Relaxed structures: Ca2AgGa3Ge4

In Ca2AgGa3Ge4, one Ga atom in 9 (4-fold site) was replaced by Li or Sn. All runs used one cell of 30 atoms, in which the atoms and the lattice relaxed.

Ca2AgGa3Ge4 (C222), relaxed in PBEsol (doubtful: the k-mesh, or the interpolation on it, may be too coarse):
{"group": "C222", "cell": {"a": 6.23, "b": 6.553, "c": 10.01}, "sites": [["Ag", "2a", 0, 0, 0], ["Ca", "4k", 0.25, 0.25, 0.2478], ["Ga", "2b", 0, 0.5, 0], ["Ga", "4k", 0.25, 0.25, 0.623], ["Ge", "2c", 0, 0.5, 0.5], ["Ge", "2d", 0, 0, 0.5], ["Ge", "4k", 0.25, 0.25, 0.8661]]}

Ca2AgGa3Ge4 (C222), relaxed in r2SCAN (doubtful: the k-mesh, or the interpolation on it, may be too coarse):
{"group": "C222", "cell": {"a": 6.253, "b": 6.595, "c": 10.07}, "sites": [["Ag", "2a", 0, 0, 0], ["Ca", "4k", 0.25, 0.25, 0.2497], ["Ga", "2b", 0, 0.5, 0], ["Ga", "4k", 0.25, 0.25, 0.6217], ["Ge", "2c", 0, 0.5, 0.5], ["Ge", "2d", 0, 0, 0.5], ["Ge", "4k", 0.25, 0.25, 0.8642]]}

Ca2AgGa3Ge4 (C222), relaxed in HSE06 (doubtful: the k-mesh, or the interpolation on it, may be too coarse):
{"group": "C222", "cell": {"a": 6.279, "b": 6.614, "c": 10.142}, "sites": [["Ag", "2a", 0, 0, 0], ["Ca", "4k", 0.25, 0.25, 0.2498], ["Ga", "2b", 0, 0.5, 0], ["Ga", "4k", 0.25, 0.25, 0.622], ["Ge", "2c", 0, 0.5, 0.5], ["Ge", "2d", 0, 0, 0.5], ["Ge", "4k", 0.25, 0.25, 0.864]]}

Ca2AgGa3Ge4 (C222), relaxed in HISS (doubtful: the k-mesh, or the interpolation on it, may be too coarse):
{"group": "C222", "cell": {"a": 6.249, "b": 6.588, "c": 10.105}, "sites": [["Ag", "2a", 0, 0, 0], ["Ca", "4k", 0.25, 0.25, 0.2502], ["Ga", "2b", 0, 0.5, 0], ["Ga", "4k", 0.25, 0.25, 0.6216], ["Ge", "2c", 0, 0.5, 0.5], ["Ge", "2d", 0, 0, 0.5], ["Ge", "4k", 0.25, 0.25, 0.863]]}

Li substituting for Ga (4-fold site) in Ca2AgGa3Ge4 (C222), 1 in 9, relaxed in PBEsol (doubtful: the k-mesh, or the interpolation on it, may be too coarse):
{"group": "C222", "cell": {"a": 6.325, "b": 18.549, "c": 10.331}, "sites": [["Ag", "2b", 0, 0.5, 0], ["Ag", "4g", 0, 0.1618, 0], ["Ca", "4k", 0.25, 0.25, 0.2413], ["Ca", "8l", 0.25, 0.4171, 0.7549], ["Ga", "4g", 0, 0.3362, 0], ["Ga", "4k", 0.25, 0.25, 0.6324], ["Ga", "8l", 0.2447, 0.4147, 0.3729], ["Ge", "2c", 0, 0.5, 0.5], ["Ge", "2d", 0, 0, 0.5], ["Ge", "4h", 0, 0.1672, 0.5], ["Ge", "4h", 0, 0.3302, 0.5], ["Ge", "4k", 0.25, 0.25, 0.869], ["Ge", "8l", 0.2499, 0.0821, 0.1382], ["Li", "2a", 0, 0, 0]]}

Li substituting for Ga (4-fold site) in Ca2AgGa3Ge4 (C222), 1 in 9, relaxed in r2SCAN (doubtful: the k-mesh, or the interpolation on it, may be too coarse):
{"group": "C222", "cell": {"a": 6.38, "b": 18.713, "c": 10.331}, "sites": [["Ag", "2b", 0, 0.5, 0], ["Ag", "4g", 0, 0.1614, 0], ["Ca", "4k", 0.25, 0.25, 0.2438], ["Ca", "8l", 0.2498, 0.0827, 0.7541], ["Ga", "4g", 0, 0.3347, 0], ["Ga", "4k", 0.25, 0.25, 0.6301], ["Ga", "8l", 0.2438, 0.4146, 0.3744], ["Ge", "2c", 0, 0.5, 0.5], ["Ge", "2d", 0, 0, 0.5], ["Ge", "4h", 0, 0.1666, 0.5], ["Ge", "4h", 0, 0.33, 0.5], ["Ge", "4k", 0.25, 0.25, 0.8668], ["Ge", "8l", 0.2462, 0.4166, 0.1395], ["Li", "2a", 0, 0, 0]]}

Li substituting for Ga (4-fold site) in Ca2AgGa3Ge4 (C222), 1 in 9, relaxed in HSE06 (doubtful: the k-mesh, or the interpolation on it, may be too coarse):
{"group": "C222", "cell": {"a": 6.383, "b": 18.79, "c": 10.421}, "sites": [["Ag", "2b", 0, 0.5, 0], ["Ag", "4g", 0, 0.1619, 0], ["Ca", "4k", 0.25, 0.25, 0.2423], ["Ca", "8l", 0.2496, 0.0822, 0.7557], ["Ga", "4g", 0, 0.3349, 0], ["Ga", "4k", 0.25, 0.25, 0.6311], ["Ga", "8l", 0.2436, 0.4144, 0.3736], ["Ge", "2c", 0, 0.5, 0.5], ["Ge", "2d", 0, 0, 0.5], ["Ge", "4h", 0, 0.1669, 0.5], ["Ge", "4h", 0, 0.33, 0.5], ["Ge", "4k", 0.25, 0.25, 0.8668], ["Ge", "8l", 0.2468, 0.4167, 0.1396], ["Li", "2a", 0, 0, 0]]}

Sn substituting for Ga (4-fold site) in Ca2AgGa3Ge4 (C222), 1 in 9, relaxed in PBEsol (doubtful: the k-mesh, or the interpolation on it, may be too coarse):
{"group": "C222", "cell": {"a": 6.307, "b": 19.819, "c": 9.991}, "sites": [["Ag", "2a", 0, 0, 0], ["Ag", "4g", 0, 0.3331, 0], ["Ca", "4k", 0.25, 0.25, 0.7471], ["Ca", "8l", 0.2491, 0.4113, 0.25], ["Ga", "4g", 0, 0.1749, 0], ["Ga", "4k", 0.25, 0.25, 0.3811], ["Ga", "8l", 0.2496, 0.0833, 0.6226], ["Ge", "2c", 0, 0.5, 0.5], ["Ge", "2d", 0, 0, 0.5], ["Ge", "4h", 0, 0.1661, 0.5], ["Ge", "4h", 0, 0.334, 0.5], ["Ge", "4k", 0.25, 0.25, 0.1374], ["Ge", "8l", 0.2265, 0.0908, 0.8661], ["Sn", "2b", 0, 0.5, 0]]}

Sn substituting for Ga (4-fold site) in Ca2AgGa3Ge4 (C222), 1 in 9, relaxed in r2SCAN (doubtful: the k-mesh, or the interpolation on it, may be too coarse):
{"group": "C222", "cell": {"a": 6.322, "b": 20.014, "c": 10.038}, "sites": [["Ag", "2a", 0, 0, 0], ["Ag", "4g", 0, 0.3337, 0], ["Ca", "4k", 0.25, 0.25, 0.7466], ["Ca", "8l", 0.2489, 0.411, 0.2522], ["Ga", "4g", 0, 0.174, 0], ["Ga", "4k", 0.25, 0.25, 0.3808], ["Ga", "8l", 0.2486, 0.0835, 0.6206], ["Ge", "2c", 0, 0.5, 0.5], ["Ge", "2d", 0, 0, 0.5], ["Ge", "4h", 0, 0.1669, 0.5], ["Ge", "4h", 0, 0.3337, 0.5], ["Ge", "4k", 0.25, 0.25, 0.1375], ["Ge", "8l", 0.2272, 0.0906, 0.8637], ["Sn", "2b", 0, 0.5, 0]]}

Sn substituting for Ga (4-fold site) in Ca2AgGa3Ge4 (C222), 1 in 9, relaxed in HSE06 (doubtful: the k-mesh, or the interpolation on it, may be too coarse):
{"group": "C222", "cell": {"a": 6.35, "b": 20.035, "c": 10.118}, "sites": [["Ag", "2a", 0, 0, 0], ["Ag", "4g", 0, 0.3334, 0], ["Ca", "4k", 0.25, 0.25, 0.7473], ["Ca", "8l", 0.2485, 0.4115, 0.2518], ["Ga", "4g", 0, 0.1734, 0], ["Ga", "4k", 0.25, 0.25, 0.3799], ["Ga", "8l", 0.2487, 0.0835, 0.6215], ["Ge", "2c", 0, 0.5, 0.5], ["Ge", "2d", 0, 0, 0.5], ["Ge", "4h", 0, 0.1669, 0.5], ["Ge", "4h", 0, 0.3337, 0.5], ["Ge", "4k", 0.25, 0.25, 0.1374], ["Ge", "8l", 0.2287, 0.0901, 0.8637], ["Sn", "2b", 0, 0.5, 0]]}

Sn substituting for Ga (4-fold site) in Ca2AgGa3Ge4 (C222), 1 in 9, relaxed in HISS (doubtful: the k-mesh, or the interpolation on it, may be too coarse):
{"group": "C222", "cell": {"a": 6.317, "b": 19.985, "c": 10.078}, "sites": [["Ag", "2b", 0, 0.5, 0], ["Ag", "4g", 0, 0.1666, 0], ["Ca", "4k", 0.25, 0.25, 0.2528], ["Ca", "8l", 0.2481, 0.0886, 0.7473], ["Ga", "4g", 0, 0.3269, 0], ["Ga", "4k", 0.25, 0.25, 0.6201], ["Ga", "8l", 0.2482, 0.4164, 0.3793], ["Ge", "2c", 0, 0.5, 0.5], ["Ge", "2d", 0, 0, 0.5], ["Ge", "4h", 0, 0.1664, 0.5], ["Ge", "4h", 0, 0.3328, 0.5], ["Ge", "4k", 0.25, 0.25, 0.8623], ["Ge", "8l", 0.2292, 0.4101, 0.1374], ["Sn", "2a", 0, 0, 0]]}
